Trigonal Y3Sb2Te from first principles

The starting structure is a calculated one from the Open Quantum Materials Database.

We optimised the atoms and lattice with plane-wave r2SCAN, keeping the symmetry. For comparison we relaxed it with the hybrid HSE06.

Computing times, on virtual CPUs of a shared AMD EPYC server
Method | k-points | One run
r2SCAN | 11×11×4 | 45 s on 1 CPU
r2SCAN+SOC | 11×11×4 | 64 s on 2 CPUs
HSE12 | 9×9×3 | 34 s on 6 CPUs
HSE06 | 9×9×3 | 34 s on 6 CPUs
One run is the wall time to compute the 6-atom cell from scratch, at fixed geometry with those k-points, plus any analysis of its bands, orbitals and charges, which differs between methods.

The plasma energy is the unscreened one, from the bands' slopes on the Fermi surface, which was sampled on a fine grid of its own, and not on the k-mesh. It is not the plasmon's energy, which is shifted by transitions between bands. Among metals that have been measured, Drude fits to optical data mostly come within 10% of such values for simple and noble metals. They are up to about 40% lower for transition metals and their compounds, and lower still for strongly correlated ones. The mean over directions is a root mean square. The resistivity is only the part that phonons cause in a perfect, ordered crystal, by the Boltzmann equation with harmonic phonons and no thermal expansion. In tests, half of 74 compounds measured 1.1 to 2 times r2SCAN's value, or 1.2 to 2.1 times PBEsol's, in part from their defects. A quarter measured more, carbides often several times as much, and a few about a third less than was computed. The mean over directions is the inverse of the mean conductivity, and is near a polycrystal's value. HSE06 tends to make a metal's bands too wide and its moments too large, so a GGA is often nearer to measurement.

Method | Formation energy (eV/atom) | Volume per atom (Å³) | Resistivity from phonons at 300 K (mean over directions), in μΩ cm | Drude plasma energy (mean over directions), in eV
r2SCAN | −1.505 | 29.80 | 22.3 | 3.65
HSE06 | −1.495 | 29.46 | n/a | n/a

It has no band gap in r2SCAN, and the states at the Fermi level are mainly Y d. It has none in HSE12 or HSE06 either.

At 0 K, r2SCAN finds no imaginary vibration in a supercell of 192 atoms.

The crystal is trigonal (P-3m1). Its primitive cell in JSON:
{"lattice_angstrom": [[4.386, 0.0, 0.0], [-2.193, 3.7984, 0.0], [0.0, 0.0, 10.7322]], "species": ["Y", "Y", "Y", "Sb", "Sb", "Te"], "fractional": [[0.0, 0.0, 0.0], [0.3333, 0.6667, 0.3225], [0.6667, 0.3333, 0.6775], [0.3333, 0.6667, 0.8339], [0.6667, 0.3333, 0.1661], [0.0, 0.0, 0.5]]}